Relaxed structures: MgZrRhIn

One point defect at a time was put into MgZrRhIn: Zr vacancy; Mg-on-Zr antisite; Mg-on-Rh antisite. The perfect cell has 32 atoms. Its lattice was held, and the atoms relaxed.

A neutral Zr vacancy in MgZrRhIn (F-43m), 32-atom cell, relaxed in r2SCAN:
{"group": "F-43m", "cell": {"a": 13.199}, "sites": [["In", "4a", 0, 0, 0], ["In", "4b", 0, 0, 0.5], ["In", "24g", 0.0084, 0.25, 0.25], ["Mg", "16e", 0.1209, 0.1209, 0.1209], ["Mg", "16e", 0.1671, 0.1671, 0.6671], ["Rh", "16e", 0.1226, 0.1226, 0.8774], ["Rh", "16e", 0.1249, 0.1249, 0.3751], ["Zr", "4c", 0.25, 0.25, 0.25], ["Zr", "24f", 0, 0, 0.264]]}

A neutral Zr vacancy in MgZrRhIn (F-43m), 32-atom cell, relaxed in PBEsol:
{"group": "F-43m", "cell": {"a": 13.112}, "sites": [["In", "4a", 0, 0, 0], ["In", "4b", 0, 0, 0.5], ["In", "24g", 0.0085, 0.25, 0.25], ["Mg", "16e", 0.1209, 0.1209, 0.1209], ["Mg", "16e", 0.1659, 0.1659, 0.6659], ["Rh", "16e", 0.1224, 0.1224, 0.8776], ["Rh", "16e", 0.1251, 0.1251, 0.3749], ["Zr", "4c", 0.25, 0.25, 0.25], ["Zr", "24f", 0, 0, 0.2635]]}

A neutral Mg-on-Zr antisite in MgZrRhIn (F-43m), 32-atom cell, spin-polarized, relaxed in r2SCAN:
{"group": "F-43m", "cell": {"a": 13.199}, "sites": [["In", "4a", 0, 0, 0], ["In", "4b", 0, 0, 0.5], ["In", "24g", 0.0008, 0.25, 0.25], ["Mg", "4d", 0.25, 0.25, 0.75], ["Mg", "16e", 0.1245, 0.1245, 0.1245], ["Mg", "16e", 0.1298, 0.1298, 0.6298], ["Rh", "16e", 0.1221, 0.1221, 0.8779], ["Rh", "16e", 0.1255, 0.1255, 0.3745], ["Zr", "4c", 0.25, 0.25, 0.25], ["Zr", "24f", 0, 0, 0.2516]]}

A neutral Mg-on-Zr antisite in MgZrRhIn (F-43m), 32-atom cell, spin-polarized, relaxed in PBEsol (doubtful):
{"group": "F-43m", "cell": {"a": 13.112}, "sites": [["In", "4a", 0, 0, 0], ["In", "4b", 0, 0, 0.5], ["In", "24g", 0.0008, 0.25, 0.25], ["Mg", "4d", 0.25, 0.25, 0.75], ["Mg", "16e", 0.1244, 0.1244, 0.1244], ["Mg", "16e", 0.1294, 0.1294, 0.6294], ["Rh", "16e", 0.1221, 0.1221, 0.8779], ["Rh", "16e", 0.1256, 0.1256, 0.3744], ["Zr", "4c", 0.25, 0.25, 0.25], ["Zr", "24f", 0, 0, 0.2513]]}

A neutral Mg-on-Rh antisite in MgZrRhIn (F-43m), 32-atom cell, relaxed in r2SCAN:
{"group": "F-43m", "cell": {"a": 13.199}, "sites": [["In", "16e", 0.1238, 0.1238, 0.8762], ["In", "16e", 0.1254, 0.1254, 0.3746], ["Mg", "4a", 0, 0, 0], ["Mg", "4b", 0, 0, 0.5], ["Mg", "4d", 0.25, 0.25, 0.75], ["Mg", "24g", 0.0022, 0.25, 0.25], ["Rh", "4c", 0.25, 0.25, 0.25], ["Rh", "24f", 0, 0, 0.2497], ["Zr", "16e", 0.122, 0.122, 0.622], ["Zr", "16e", 0.1247, 0.1247, 0.1247]]}

A neutral Mg-on-Rh antisite in MgZrRhIn (F-43m), 32-atom cell, relaxed in PBEsol:
{"group": "F-43m", "cell": {"a": 13.112}, "sites": [["In", "16e", 0.1236, 0.1236, 0.8764], ["In", "16e", 0.1254, 0.1254, 0.3746], ["Mg", "4a", 0, 0, 0], ["Mg", "4b", 0, 0, 0.5], ["Mg", "4d", 0.25, 0.25, 0.75], ["Mg", "24g", 0.002, 0.25, 0.25], ["Rh", "4c", 0.25, 0.25, 0.25], ["Rh", "24f", 0, 0, 0.2498], ["Zr", "16e", 0.122, 0.122, 0.622], ["Zr", "16e", 0.1247, 0.1247, 0.1247]]}
